Relaxed structures: K2NaCrF6

In K2NaCrF6, one Cr atom in 4 was replaced by Co or Sn. All runs used one cell of 40 atoms, in which the atoms and the lattice relaxed.

K2NaCrF6 (Fm-3m), spin-polarized, relaxed in r2SCAN:
{"group": "Fm-3m", "cell": {"a": 8.234}, "sites": [["Cr", "4b", 0, 0, 0.5], ["F", "24e", 0, 0, 0.2683], ["K", "8c", 0.25, 0.25, 0.25], ["Na", "4a", 0, 0, 0]]}

K2NaCrF6 (Fm-3m), spin-polarized, relaxed in PBEsol:
{"group": "Fm-3m", "cell": {"a": 8.253}, "sites": [["Cr", "4b", 0, 0, 0.5], ["F", "24e", 0, 0, 0.2693], ["K", "8c", 0.25, 0.25, 0.25], ["Na", "4a", 0, 0, 0]]}

K2NaCrF6 (Fm-3m), spin-polarized, relaxed in r2SCAN+rVV10:
{"group": "Fm-3m", "cell": {"a": 8.181}, "sites": [["Cr", "4b", 0, 0, 0.5], ["F", "24e", 0, 0, 0.2674], ["K", "8c", 0.25, 0.25, 0.25], ["Na", "4a", 0, 0, 0]]}

Co substituting for Cr in K2NaCrF6 (Fm-3m), 1 in 4, spin-polarized, relaxed in r2SCAN:
{"group": "Pm-3m", "cell": {"a": 8.236}, "sites": [["Co", "1b", 0.5, 0.5, 0.5], ["Cr", "3d", 0, 0, 0.5], ["F", "6e", 0, 0, 0.2687], ["F", "6f", 0.2673, 0.5, 0.5], ["F", "12h", 0, 0.2314, 0.5], ["K", "8g", 0.2509, 0.2509, 0.2509], ["Na", "1a", 0, 0, 0], ["Na", "3c", 0, 0.5, 0.5]]}

Co substituting for Cr in K2NaCrF6 (Fm-3m), 1 in 4, spin-polarized, relaxed in PBEsol:
{"group": "Pm-3m", "cell": {"a": 8.259}, "sites": [["Co", "1b", 0.5, 0.5, 0.5], ["Cr", "3d", 0, 0, 0.5], ["F", "6e", 0, 0, 0.271], ["F", "6f", 0.2644, 0.5, 0.5], ["F", "12h", 0, 0.2293, 0.5], ["K", "8g", 0.2548, 0.2548, 0.2548], ["Na", "1a", 0, 0, 0], ["Na", "3c", 0, 0.5, 0.5]]}

Co substituting for Cr in K2NaCrF6 (Fm-3m), 1 in 4, spin-polarized, relaxed in r2SCAN+rVV10:
{"group": "Pm-3m", "cell": {"a": 8.183}, "sites": [["Co", "1b", 0.5, 0.5, 0.5], ["Cr", "3d", 0, 0, 0.5], ["F", "6e", 0, 0, 0.2677], ["F", "6f", 0.2663, 0.5, 0.5], ["F", "12h", 0, 0.2324, 0.5], ["K", "8g", 0.2509, 0.2509, 0.2509], ["Na", "1a", 0, 0, 0], ["Na", "3c", 0, 0.5, 0.5]]}

Sn substituting for Cr in K2NaCrF6 (Fm-3m), 1 in 4, spin-polarized, relaxed in r2SCAN:
40
Lattice="-8.3481 0.0195 -0.0251 0.0251 0.0249 8.352 -0.0195 8.3298 0.025" pbc="T T T"
F -6.105 0.025 0.001
Cr -4.18 0.013 -0.007
Na -0.006 0.003 0.006
Na -4.189 4.177 0.006
Cr -0.015 4.168 0.018
F -8.347 6.111 0.014
F -1.916 4.193 0.228
F -4.175 1.906 0.264
F -8.146 4.174 1.893
F -4.181 8.084 1.914
K -6.358 2.047 1.957
K -2.037 1.989 2.006
F -4.405 4.567 2.112
K -6.39 6.337 2.05
K -2.094 6.274 2.092
F -0.001 0.033 2.256
F -4.578 2.132 3.879
F -2.111 3.819 3.904
Na -4.167 0.025 4.169
Cr 0.007 0.015 4.182
F -1.886 0.298 4.181
F -8.063 1.927 4.187
Sn -4.177 4.19 4.182
Na -0.003 4.18 4.194
F -0.291 6.453 4.177
F -6.468 8.082 4.183
F -6.243 4.561 4.459
F -3.776 6.248 4.484
F -0.004 8.327 6.133
K -1.964 2.043 6.313
K -6.26 2.106 6.272
F -3.948 3.813 6.252
F -4.173 0.296 6.449
K -1.996 6.333 6.406
K -6.316 6.391 6.358
F -0.207 4.206 6.471
F -6.438 4.187 8.135
F -4.179 6.474 8.099
F -0.007 2.269 8.35
F -2.248 8.355 8.363

Sn substituting for Cr in K2NaCrF6 (Fm-3m), 1 in 4, spin-polarized, relaxed in PBEsol:
40
Lattice="-8.37 0.0157 -0.0204 0.0204 0.0249 8.3721 -0.0157 8.3514 0.0249" pbc="T T T"
F -6.113 0.021 0.004
Cr -4.191 0.011 -0.004
Na -0.006 0.003 0.006
Na -4.199 4.186 0.008
Cr -0.014 4.179 0.018
F -8.357 6.115 0.021
F -4.189 1.894 0.312
F -1.905 4.215 0.269
F -8.124 4.177 1.89
F -4.188 8.063 1.907
K -6.389 2.043 1.954
K -2.037 1.984 1.998
F -4.433 4.622 2.127
K -2.108 6.289 2.102
K -6.415 6.358 2.067
F -8.363 0.061 2.249
F -4.632 2.144 3.871
F -2.124 3.795 3.887
Na -4.18 0.023 4.182
Cr 0.005 0.015 4.192
F -1.879 0.339 4.182
F -8.047 1.914 4.216
Sn -4.188 4.199 4.194
Na -0.003 4.191 4.204
F -0.33 6.484 4.172
F -6.498 8.059 4.206
F -6.252 4.603 4.502
F -3.745 6.254 4.518
F -0.014 8.337 6.139
K -1.962 2.039 6.322
K -6.269 2.109 6.287
F -3.944 3.776 6.262
K -6.34 6.413 6.391
K -1.988 6.355 6.434
F -4.189 0.335 6.481
F -0.252 4.221 6.499
F -6.472 4.183 8.12
F -4.188 6.504 8.077
F -0.02 2.283 8.368
F -2.264 8.376 8.385

Sn substituting for Cr in K2NaCrF6 (Fm-3m), 1 in 4, spin-polarized, relaxed in r2SCAN+rVV10:
40
Lattice="-8.2929 0.0218 -0.0309 0.0309 0.0288 8.3009 -0.0218 8.2675 0.0288" pbc="T T T"
F -6.073 0.03 -0.003
Cr -4.152 0.014 -0.01
Na -0.006 0.003 0.006
Na -4.163 4.147 0.005
Cr -0.016 4.137 0.02
F -8.293 6.077 0.014
F -1.915 4.161 0.211
F -4.144 1.903 0.26
K -6.321 2.037 1.933
F -8.112 4.143 1.887
F -4.155 8.026 1.912
K -2.029 1.971 1.992
K -6.347 6.287 2.033
F -4.363 4.547 2.092
K -2.074 6.23 2.081
F -0.003 0.032 2.234
F -4.56 2.113 3.845
F -2.089 3.77 3.897
Na -4.137 0.028 4.141
Cr 0.01 0.017 4.156
F -1.879 0.306 4.157
F -7.997 1.927 4.154
Sn -4.148 4.162 4.155
Na -0.001 4.151 4.171
F -0.298 6.397 4.157
F -6.416 8.018 4.153
F -6.206 4.554 4.414
F -3.735 6.211 4.466
F 0.001 8.27 6.107
K -6.221 2.094 6.23
F -3.932 3.776 6.219
K -1.948 2.036 6.278
K -6.266 6.353 6.318
F -4.14 0.298 6.398
F -0.183 4.18 6.423
K -1.974 6.287 6.377
F -6.38 4.162 8.099
F -4.151 6.421 8.05
F -0.002 2.247 8.297
F -2.222 8.294 8.314

Sn substituting for Cr in K2NaCrF6 (Fm-3m), 1 in 4, spin-polarized, relaxed in HSE06:
40
Lattice="-8.4313 0.013 -0.0147 0.0147 0.0159 8.4315 -0.013 8.4207 0.0159" pbc="T T T"
F -6.147 0.017 0.01
Cr -4.221 0.009 -0.001
Na -0.006 0.003 0.006
Na -4.228 4.22 0.007
Cr -0.012 4.213 0.014
F -8.422 6.151 0.018
F -4.221 1.9 0.289
F -1.907 4.242 0.268
F -8.182 4.211 1.894
F -4.214 8.151 1.907
K -2.061 2.005 2.027
K -6.419 2.061 1.99
K -2.118 6.335 2.111
K -6.449 6.401 2.074
F -4.48 4.605 2.151
F 0.003 0.041 2.296
F -4.605 2.161 3.918
F -2.149 3.885 3.909
Na -4.214 0.017 4.214
Cr 0.002 0.011 4.222
F -1.889 0.305 4.217
F -8.141 1.914 4.248
Sn -4.221 4.228 4.222
Na -0.005 4.221 4.23
F -0.3 6.541 4.197
F -6.552 8.15 4.228
F -6.292 4.571 4.536
F -3.836 6.294 4.527
F -0.012 8.402 6.164
K -6.323 2.12 6.334
F -3.961 3.85 6.294
K -1.992 2.054 6.37
K -6.38 6.45 6.418
F -4.227 0.304 6.538
K -2.022 6.394 6.455
F -0.259 4.244 6.551
F -6.534 4.214 8.177
F -4.22 6.556 8.156
F -0.019 2.304 8.427
F -2.294 8.439 8.435
